Relaxed structures: Y3Cu2Ga9

In Y3Cu2Ga9, one Ga atom in 18 (6-fold site) was replaced by Ge, Cd or Pb. All runs used one cell of 28 atoms, in which the atoms and the lattice relaxed.

Y3Cu2Ga9 (C2/m), relaxed in r2SCAN:
{"group": "C2/m", "cell": {"a": 12.834, "b": 9.851, "c": 4.162, "beta": 108.89}, "sites": [["Cu", "4h", 0, 0.2791, 0.5], ["Ga", "2b", 0, 0.5, 0], ["Ga", "8j", 0.1304, 0.2777, 0.1303], ["Ga", "8j", 0.1623, 0.1284, 0.662], ["Y", "2a", 0, 0, 0], ["Y", "4i", 0.1805, 0.5, 0.6807]]}

Ge substituting for Ga (6-fold site) in Y3Cu2Ga9 (C2/m), 1 in 18, relaxed in r2SCAN (doubtful: the cells may differ in a second way, such as a distortion that only some of them made, so their differences needn't come from the stated change):
28
Lattice="-2.0767 4.9592 6.0774 -2.0814 -5.0031 6.1118 8.2714 0.0039 -0.0154" pbc="T T T"
Y 0.007 0.008 0.01
Ga 6.271 -1.252 1.944
Ga 1.979 -1.303 2.03
Ga 2.115 1.223 1.963
Ga 6.14 1.273 2.028
Y 4.122 -0.016 3.93
Y -0.018 -0.015 3.96
Ga 6.193 -2.365 4.298
Ga 2.06 2.357 4.295
Ga 2.061 -2.122 4.633
Ga 6.203 2.081 4.657
Y 2.051 -4.982 6.112
Cu -0.132 -2.309 6.104
Cu 4.239 -2.296 6.096
Ga 6.185 -0.458 6.087
Ga 2.058 0.459 6.065
Cu 4.01 2.236 6.082
Cu 0.101 2.265 6.077
Ge 2.063 -2.096 7.468
Ga -2.078 2.044 7.493
Ga -2.09 -2.372 7.885
Ga 2.05 2.336 7.867
Y 0.011 -0.045 8.235
Y 4.113 -0.018 8.24
Ga -2.012 1.257 10.147
Ga -2.158 -1.267 10.234
Ga 2.131 -1.337 10.197
Ga 1.987 1.193 10.221

Ge substituting for Ga (6-fold site) in Y3Cu2Ga9 (C2/m), 1 in 18, relaxed in PBEsol (doubtful: the cells may differ in a second way, such as a distortion that only some of them made, so their differences needn't come from the stated change):
28
Lattice="-2.0582 4.9324 6.0136 -2.062 -4.9721 6.0447 8.2108 0.0032 -0.0101" pbc="T T T"
Ga 6.226 -1.238 1.915
Ga 2.098 1.209 1.933
Ga 1.967 -1.301 2.004
Ga 6.101 1.272 2.006
Y -0.013 -0.014 3.901
Y 4.097 -0.014 3.873
Ga 6.146 -2.335 4.27
Ga 2.041 2.328 4.268
Ga 2.054 -2.102 4.577
Ga 6.166 2.067 4.6
Y 2.04 -4.958 6.047
Cu -0.123 -2.262 6.036
Cu 4.205 -2.253 6.032
Ga 6.144 -0.384 6.023
Ga 2.047 0.385 6.003
Cu 0.102 2.221 6.016
Cu 3.989 2.192 6.017
Y -2.056 -4.957 6.051
Ge 2.045 -2.092 7.422
Ga -2.064 2.043 7.44
Ga -2.064 -2.335 7.781
Ga 2.044 2.308 7.769
Y 0.012 -0.041 8.163
Y 4.086 -0.016 8.169
Ga -1.989 1.26 10.044
Ga -2.138 -1.25 10.133
Ga 2.124 -1.333 10.091
Ga 1.977 1.183 10.121

Cd substituting for Ga (6-fold site) in Y3Cu2Ga9 (C2/m), 1 in 18, relaxed in r2SCAN (doubtful: the cells may differ in a second way, such as a distortion that only some of them made, so their differences needn't come from the stated change):
28
Lattice="-2.0991 4.9822 6.107 -2.0958 -4.9296 6.0651 8.3738 -0.0028 -0.0055" pbc="T T T"
Ga 2.096 1.21 1.924
Ga 2.021 -1.299 2.023
Ga 6.34 -1.265 1.954
Ga 6.276 1.245 1.979
Y -0.002 0.035 3.913
Y 4.177 0.014 3.892
Ga 6.286 -2.314 4.327
Ga 2.1 2.331 4.328
Ga 6.266 2.108 4.637
Ga 2.082 -2.073 4.668
Cu -0.183 -2.196 6.047
Cu 4.37 -2.183 6.055
Ga 6.272 -0.313 6.063
Ga 2.097 0.38 6.098
Cu 0.106 2.243 6.101
Cu 4.072 2.253 6.084
Y 2.086 4.955 6.096
Y 6.275 4.953 6.092
Ga -2.094 2.134 7.514
Cd 2.093 -2.099 7.596
Ga -2.097 -2.285 7.825
Ga 2.079 2.359 7.827
Y -0.033 0.071 8.264
Y 4.216 0.09 8.264
Ga -2.154 -1.212 10.22
Ga 2.143 -1.189 10.19
Ga -2.033 1.33 10.167
Ga 2.019 1.324 10.219

Cd substituting for Ga (6-fold site) in Y3Cu2Ga9 (C2/m), 1 in 18, relaxed in PBEsol (doubtful: the cells may differ in a second way, such as a distortion that only some of them made, so their differences needn't come from the stated change):
28
Lattice="-2.0837 4.9411 6.0496 -2.0797 -4.8931 6.0117 8.3155 -0.0034 -0.0039" pbc="T T T"
Ga 6.294 -1.255 1.93
Ga 2.078 1.192 1.897
Ga 2.011 -1.303 2.005
Ga 6.237 1.24 1.952
Y 4.152 0.014 3.839
Y -0.001 0.029 3.862
Ga 6.239 -2.28 4.307
Ga 2.081 2.292 4.305
Ga 2.074 -2.059 4.624
Ga 6.228 2.103 4.563
Cu -0.166 -2.148 5.996
Cu 4.324 -2.133 6.003
Ga 6.228 -0.25 6.01
Ga 2.085 0.309 6.044
Cu 0.095 2.193 6.042
Cu 4.053 2.197 6.029
Y 2.072 4.909 6.039
Y 6.233 4.918 6.036
Ga -2.084 2.118 7.459
Cd 2.075 -2.1 7.557
Ga -2.074 -2.248 7.739
Ga 2.071 2.318 7.735
Y -0.031 0.066 8.203
Y 4.185 0.079 8.208
Ga -2.132 -1.196 10.135
Ga 2.125 -1.188 10.113
Ga -2.016 1.329 10.076
Ga 2.008 1.309 10.131

Pb substituting for Ga (6-fold site) in Y3Cu2Ga9 (C2/m), 1 in 18, relaxed in r2SCAN (doubtful: the cells may differ in a second way, such as a distortion that only some of them made, so their differences needn't come from the stated change):
28
Lattice="-2.0858 5.0926 6.121 -2.0881 -5.0721 6.1032 8.3169 0.0019 -0.0106" pbc="T T T"
Y 0.005 -0.003 0.02
Ga 1.958 -1.336 2.019
Ga 6.34 -1.299 1.984
Ga 2.061 1.168 1.976
Ga 6.249 1.203 2.044
Y 0.012 0.002 4.043
Y 4.123 -0.01 3.995
Ga 2.086 2.477 4.244
Ga 6.241 -2.404 4.296
Ga 2.072 -2.278 4.481
Ga 6.228 2.146 4.641
Cu -0.268 -2.393 6.103
Cu 4.41 -2.377 6.089
Ga 6.223 -0.484 6.116
Ga 2.076 0.702 6.107
Cu 0.093 2.379 6.1
Cu 4.049 2.368 6.122
Y 2.07 5.053 6.133
Pb 2.072 -2.048 7.451
Ga -2.086 2.113 7.456
Ga -2.094 -2.39 7.944
Ga 2.063 2.482 7.95
Y -0.039 0.101 8.279
Y 4.186 0.118 8.269
Ga -2.048 1.3 10.207
Ga -2.174 -1.231 10.258
Ga 2.155 -1.236 10.293
Ga 2.028 1.262 10.267

Pb substituting for Ga (6-fold site) in Y3Cu2Ga9 (C2/m), 1 in 18, relaxed in PBEsol (doubtful: the cells may differ in a second way, such as a distortion that only some of them made, so their differences needn't come from the stated change):
28
Lattice="-2.0708 5.0267 6.0548 -2.0733 -5.0209 6.0491 8.2702 0.0021 -0.0061" pbc="T T T"
Ga 6.292 -1.307 1.936
Ga 2.009 1.136 1.93
Ga 1.96 -1.355 2.015
Ga 6.267 1.178 1.986
Y 4.123 -0.009 3.895
Y -0.002 -0.005 3.952
Ga 2.063 2.406 4.236
Ga 6.203 -2.369 4.272
Ga 2.067 -2.133 4.567
Ga 6.205 2.104 4.587
Y -2.059 -5.01 6.048
Cu -0.226 -2.307 6.037
Cu 4.354 -2.289 6.026
Ga 6.185 -0.381 6.038
Ga 2.067 0.516 6.02
Cu 4.018 2.245 6.047
Cu 0.104 2.301 6.028
Y 2.052 4.994 6.054
Ga -2.069 2.097 7.418
Pb 2.067 -2.127 7.555
Ga -2.073 -2.309 7.826
Ga 2.053 2.398 7.809
Y -0.03 0.079 8.196
Y 4.158 0.103 8.211
Ga -1.996 1.315 10.097
Ga -2.155 -1.216 10.166
Ga 1.986 1.274 10.157
Ga 2.142 -1.217 10.26
